Relaxed structures: SnGeSi6

A uniaxial stress strained SnGeSi6 along [010]. Positive strain is tensile. Indices refer to the conventional cell of the ordered crystal (Pm). The atoms and the rest of the lattice relaxed, so that the only stress is the imposed one.

SnGeSi6 (Pm), relaxed in PBEsol (Quantum ESPRESSO):
{"group": "Pm", "cell": {"a": 6.844, "b": 3.959, "c": 6.857, "beta": 109.47}, "sites": [["Ge", "1a", 0.8571, 0, 0.6193], ["Si", "1a", 0.3812, 0, 0.1437], ["Si", "1a", 0.7479, 0, 0.2471], ["Si", "1b", 0.2499, 0.5, 0.2491], ["Si", "1b", 0.3881, 0.5, 0.6107], ["Si", "1b", 0.7479, 0.5, 0.7525], ["Si", "1b", 0.8733, 0.5, 0.1256], ["Sn", "1a", 0.2546, 0, 0.752]]}

SnGeSi6 (Pm), -0.75% uniaxial strain along [010], relaxed in PBEsol (Quantum ESPRESSO):
{"group": "Pm", "cell": {"a": 6.858, "b": 3.93, "c": 6.871, "beta": 109.6}, "sites": [["Ge", "1a", 0.8574, 0, 0.6189], ["Si", "1a", 0.3815, 0, 0.1435], ["Si", "1a", 0.7477, 0, 0.2473], ["Si", "1b", 0.2496, 0.5, 0.2494], ["Si", "1b", 0.3884, 0.5, 0.6104], ["Si", "1b", 0.7477, 0.5, 0.7527], ["Si", "1b", 0.8735, 0.5, 0.1253], ["Sn", "1a", 0.2542, 0, 0.7525]]}

SnGeSi6 (Pm), +0.75% uniaxial strain along [010], relaxed in PBEsol (Quantum ESPRESSO):
{"group": "Pm", "cell": {"a": 6.829, "b": 3.989, "c": 6.842, "beta": 109.33}, "sites": [["Ge", "1a", 0.8568, 0, 0.6196], ["Si", "1a", 0.3808, 0, 0.1438], ["Si", "1a", 0.7481, 0, 0.247], ["Si", "1b", 0.2502, 0.5, 0.2489], ["Si", "1b", 0.3878, 0.5, 0.611], ["Si", "1b", 0.7482, 0.5, 0.7524], ["Si", "1b", 0.8732, 0.5, 0.1259], ["Sn", "1a", 0.255, 0, 0.7515]]}

SnGeSi6 (Pm), +1.5% uniaxial strain along [010], relaxed in PBEsol (Quantum ESPRESSO):
{"group": "Pm", "cell": {"a": 6.814, "b": 4.019, "c": 6.827, "beta": 109.19}, "sites": [["Ge", "1a", 0.8564, 0, 0.62], ["Si", "1a", 0.3805, 0, 0.144], ["Si", "1a", 0.7482, 0, 0.2468], ["Si", "1b", 0.2504, 0.5, 0.2486], ["Si", "1b", 0.3875, 0.5, 0.6112], ["Si", "1b", 0.7485, 0.5, 0.7523], ["Si", "1b", 0.873, 0.5, 0.1262], ["Sn", "1a", 0.2555, 0, 0.7509]]}

SnGeSi6 (Pm), +1.5% uniaxial strain along [010], other dimensions held, relaxed in PBEsol (Quantum ESPRESSO):
{"group": "Pm", "cell": {"a": 6.846, "b": 4.019, "c": 6.853, "beta": 109.46}, "sites": [["Ge", "1a", 0.8567, 0, 0.6201], ["Si", "1a", 0.3805, 0, 0.1438], ["Si", "1a", 0.748, 0, 0.2469], ["Si", "1b", 0.2505, 0.5, 0.2487], ["Si", "1b", 0.3876, 0.5, 0.6113], ["Si", "1b", 0.7484, 0.5, 0.7523], ["Si", "1b", 0.873, 0.5, 0.1262], ["Sn", "1a", 0.2553, 0, 0.7508]]}
